Relaxed structures: SrAu2ZnGa

Films of SrAu2ZnGa with (100) faces were cut to different thicknesses. Each has the bulk's composition, and bare surfaces. The in-plane lattice was held at the bulk's, and all atoms relaxed.

SrAu2ZnGa (I-4m2), relaxed in PBEsol:
{"group": "I-4m2", "cell": {"a": 4.321, "c": 11.277}, "sites": [["Au", "4e", 0, 0, 0.3776], ["Ga", "2d", 0, 0.5, 0.75], ["Sr", "2a", 0, 0, 0], ["Zn", "2c", 0, 0.5, 0.25]]}

SrAu2ZnGa (I-4m2), relaxed in r2SCAN+D4:
{"group": "I-4m2", "cell": {"a": 4.346, "c": 11.269}, "sites": [["Au", "4e", 0, 0, 0.3763], ["Ga", "2d", 0, 0.5, 0.75], ["Sr", "2a", 0, 0, 0], ["Zn", "2c", 0, 0.5, 0.25]]}

The (100) surface of SrAu2ZnGa (I-4m2), 6.4 Å film, relaxed in r2SCAN:
15
Lattice="4.3689 0 0 0 11.2854 0 0 0 17.2851" pbc="T T F"
Zn 0 2.808 6.466
Ga 0 8.48 6.506
Au 2.184 9.892 6.546
Au 2.184 1.377 6.585
Sr 2.184 5.647 6.603
Ga 2.184 2.887 8.643
Au 0 4.271 8.643
Au 0 7.02 8.643
Zn 2.184 8.414 8.643
Sr 0 11.284 8.643
Au 2.184 1.377 10.7
Sr 2.184 5.647 10.682
Au 2.184 9.892 10.739
Zn 0 2.808 10.82
Ga 0 8.48 10.779

The (100) surface of SrAu2ZnGa (I-4m2), 6.4 Å film, relaxed in PBEsol:
15
Lattice="4.3209 0 0 0 11.2767 0 0 0 17.2851" pbc="T T F"
Zn 0 2.771 6.541
Ga 0 8.481 6.501
Au 2.16 9.89 6.537
Au 2.16 1.344 6.61
Sr 2.16 5.668 6.646
Ga 2.16 2.889 8.643
Au 0 4.31 8.643
Au 0 7.029 8.643
Zn 2.16 8.433 8.643
Sr 0 11.247 8.643
Sr 2.16 5.668 10.639
Au 2.16 1.344 10.675
Zn 0 2.771 10.744
Au 2.16 9.89 10.748
Ga 0 8.481 10.784

The (100) surface of SrAu2ZnGa (I-4m2), 6.4 Å film, relaxed in r2SCAN+D4:
15
Lattice="4.3458 0 0 0 11.2689 0 0 0 17.2851" pbc="T T F"
Zn 0 2.809 6.469
Ga 0 8.463 6.499
Au 2.173 9.877 6.542
Au 2.173 1.37 6.585
Sr 2.173 5.643 6.596
Ga 2.173 2.877 8.643
Au 0 4.27 8.643
Au 0 7.011 8.643
Zn 2.173 8.408 8.643
Sr 0 11.261 8.643
Au 2.173 1.37 10.7
Sr 2.173 5.643 10.689
Au 2.173 9.877 10.743
Zn 0 2.809 10.816
Ga 0 8.463 10.786

The (100) surface of SrAu2ZnGa (I-4m2), 8.6 Å film, relaxed in r2SCAN:
20
Lattice="4.3689 0 0 0 11.2854 0 0 0 19.4276" pbc="T T F"
Zn 0 2.849 6.446
Ga 0 8.56 6.47
Au 2.184 9.952 6.473
Au 2.184 1.441 6.591
Sr 2.184 5.545 6.593
Au 0 6.978 8.49
Sr 0 0.029 8.631
Zn 2.184 8.423 8.556
Au 0 4.214 8.701
Ga 2.184 2.792 8.808
Ga 0 8.435 10.619
Au 2.184 9.857 10.727
Sr 2.184 5.672 10.797
Au 2.184 1.335 10.937
Zn 0 2.78 10.872
Au 0 7.084 12.837
Sr 0 11.187 12.835
Ga 2.184 2.917 12.958
Au 0 4.309 12.955
Zn 2.184 8.492 12.982

The (100) surface of SrAu2ZnGa (I-4m2), 8.6 Å film, relaxed in PBEsol:
20
Lattice="4.3209 0 0 0 11.2767 0 0 0 19.4276" pbc="T T F"
Zn 0 2.833 6.503
Ga 0 8.554 6.494
Au 2.16 9.962 6.499
Au 2.16 1.417 6.609
Sr 2.16 5.545 6.628
Au 0 6.961 8.501
Sr 0 0.027 8.643
Zn 2.16 8.429 8.569
Au 0 4.232 8.707
Ga 2.16 2.785 8.803
Ga 0 8.423 10.624
Au 2.16 9.871 10.721
Sr 2.16 5.665 10.785
Au 2.16 1.323 10.927
Zn 0 2.791 10.859
Au 0 7.056 12.818
Sr 0 11.183 12.8
Ga 2.16 2.916 12.934
Au 0 4.323 12.929
Zn 2.16 8.471 12.924

The (100) surface of SrAu2ZnGa (I-4m2), 10.7 Å film, relaxed in r2SCAN:
25
Lattice="4.3689 0 0 0 11.2854 0 0 0 21.5702" pbc="T T F"
Zn 0 2.796 6.412
Au 2.184 1.387 6.517
Ga 0 8.517 6.458
Au 2.184 9.89 6.489
Sr 2.184 5.638 6.596
Sr 0 0.014 8.587
Au 0 4.241 8.599
Au 0 7.025 8.59
Zn 2.184 8.44 8.62
Ga 2.184 2.836 8.667
Au 2.184 1.368 10.785
Zn 0 2.832 10.785
Sr 2.184 5.656 10.785
Ga 0 8.463 10.785
Au 2.184 9.895 10.785
Ga 2.184 2.836 12.903
Sr 0 0.014 12.983
Au 0 4.241 12.971
Au 0 7.025 12.98
Zn 2.184 8.44 12.95
Sr 2.184 5.638 14.975
Au 2.184 1.387 15.053
Ga 0 8.517 15.112
Au 2.184 9.89 15.081
Zn 0 2.796 15.159

The (100) surface of SrAu2ZnGa (I-4m2), 10.7 Å film, relaxed in PBEsol:
25
Lattice="4.3209 0 0 0 11.2767 0 0 0 21.5702" pbc="T T F"
Zn 0 2.762 6.485
Ga 0 8.511 6.504
Au 2.16 9.89 6.513
Au 2.16 1.35 6.552
Sr 2.16 5.646 6.648
Sr 0 0.015 8.61
Au 0 4.262 8.611
Au 0 7.009 8.616
Zn 2.16 8.451 8.644
Ga 2.16 2.83 8.67
Au 2.16 1.368 10.785
Zn 0 2.845 10.785
Sr 2.16 5.646 10.785
Ga 0 8.458 10.785
Au 2.16 9.915 10.785
Ga 2.16 2.83 12.9
Zn 2.16 8.451 12.926
Sr 0 0.015 12.96
Au 0 4.262 12.959
Au 0 7.009 12.954
Sr 2.16 5.646 14.922
Au 2.16 1.35 15.018
Zn 0 2.762 15.085
Ga 0 8.511 15.066
Au 2.16 9.89 15.057

The (100) surface of SrAu2ZnGa (I-4m2), 12.9 Å film, relaxed in r2SCAN:
30
Lattice="4.3689 0 0 0 11.2854 0 0 0 23.7127" pbc="T T F"
Ga 0 8.495 6.388
Zn 0 2.748 6.459
Au 2.184 9.866 6.473
Au 2.184 1.349 6.557
Sr 2.184 5.667 6.569
Au 0 7.051 8.541
Au 0 4.276 8.565
Zn 2.184 8.451 8.634
Sr 0 11.262 8.614
Ga 2.184 2.852 8.662
Zn 0 2.827 10.719
Ga 0 8.478 10.729
Au 2.184 1.399 10.802
Sr 2.184 5.668 10.75
Au 2.184 9.895 10.809
Au 0 4.253 12.904
Au 0 7.042 12.911
Sr 0 0.025 12.963
Ga 2.184 2.835 12.984
Zn 2.184 8.47 12.993
Zn 0 2.808 15.079
Sr 2.184 5.619 15.099
Ga 0 8.494 15.051
Au 2.184 9.919 15.148
Au 2.184 1.409 15.171
Sr 0 0.024 17.144
Au 0 4.223 17.24
Au 0 6.992 17.155
Ga 2.184 2.852 17.324
Zn 2.184 8.391 17.254

The (100) surface of SrAu2ZnGa (I-4m2), 12.9 Å film, relaxed in PBEsol:
30
Lattice="4.3209 0 0 0 11.2767 0 0 0 23.7127" pbc="T T F"
Ga 0 8.478 6.437
Au 2.16 9.854 6.5
Au 2.16 1.303 6.599
Zn 0 2.706 6.553
Sr 2.16 5.694 6.632
Au 0 4.306 8.585
Au 0 7.047 8.594
Sr 0 11.236 8.641
Ga 2.16 2.855 8.663
Zn 2.16 8.465 8.671
Zn 0 2.832 10.719
Au 2.16 1.384 10.784
Sr 2.16 5.67 10.765
Ga 0 8.475 10.77
Au 2.16 9.91 10.832
Sr 0 0.031 12.948
Ga 2.16 2.837 12.943
Au 0 4.272 12.881
Au 0 7.022 12.929
Zn 2.16 8.47 12.994
Zn 0 2.827 15.042
Au 2.16 1.408 15.118
Sr 2.16 5.598 15.072
Ga 0 8.494 15.05
Au 2.16 9.944 15.128
Sr 0 0.056 17.081
Au 0 6.941 17.113
Au 0 4.216 17.213
Zn 2.16 8.344 17.159
Ga 2.16 2.839 17.275
